Crystal record: BaSrPdZn (R3m)

This crystal was derived from BaSrPdAl (R3m) by replacing Al by Zn.

Our DFT code relaxed the cell in r2SCAN, with our DFT code's soft PAW datasets, plane waves to 500 eV, Gaussian smearing of 0.1 eV. A copy was also relaxed with the hybrid HSE06 (our DFT code).

Computing times, on virtual CPUs of a shared AMD EPYC server
Method | k-points | One run
r2SCAN (our DFT code) | 10×10×10 | 2 min on 1 CPU
mBEEF (VASP) | 10×10×10 | not given
r2SCAN+SOC (our DFT code) | 10×10×10 | 2.3 min on 2 CPUs
HSEsol (our DFT code) | 8×8×8 | 40 s on 8 CPUs
HSE06 (our DFT code) | 8×8×8 | 54 s on 8 CPUs
One run is the wall time to compute the 4-atom cell from scratch, at fixed geometry with those k-points, plus any analysis of its bands, orbitals and charges, which differs between methods.

The plasma energy is the unscreened one, from the bands' slopes on the Fermi surface, which was sampled on a fine grid of its own, and not on the k-mesh. It is not the plasmon's energy, which is shifted by transitions between bands. Among metals that have been measured, Drude fits to optical data mostly come within 10% of such values for simple and noble metals. They are up to about 40% lower for transition metals and their compounds, and lower still for strongly correlated ones. The mean over directions is a root mean square. The resistivity is only the part that phonons cause in a perfect, ordered crystal, by the Boltzmann equation with harmonic phonons and no thermal expansion. In tests, half of 74 compounds measured 1.1 to 2 times r2SCAN's value, or 1.2 to 2.1 times PBEsol's, in part from their defects. A quarter measured more, carbides often several times as much, and a few about a third less than was computed. The mean over directions is the inverse of the mean conductivity, and is near a polycrystal's value. HSE06 tends to make a metal's bands too wide and its moments too large, so a GGA is often nearer to measurement.

Formation energy (eV/atom): r2SCAN gives −0.469, HSE06 gives −0.505
Volume per atom (Å³): r2SCAN gives 35.69, HSE06 gives 36.36
Resistivity from phonons at 300 K (mean over directions), in μΩ cm: r2SCAN gives 31.6
Drude plasma energy (mean over directions), in eV: r2SCAN gives 2.84

It has no band gap in r2SCAN. It has none in HSEsol or HSE06 either.

At 0 K, r2SCAN finds no imaginary vibration in a supercell of 256 atoms.

{"space_group": "R3m (No. 160, hexagonal axes)", "abc_angstrom": [4.495, 4.495, 24.473], "angles": [90, 90, 120], "sites": [["Zn", "3a", 0, 0, 0.424], ["Sr", "3a", 0, 0, 0.1711], ["Pd", "3a", 0, 0, 0.7573], ["Ba", "3a", 0, 0, 0.002]]}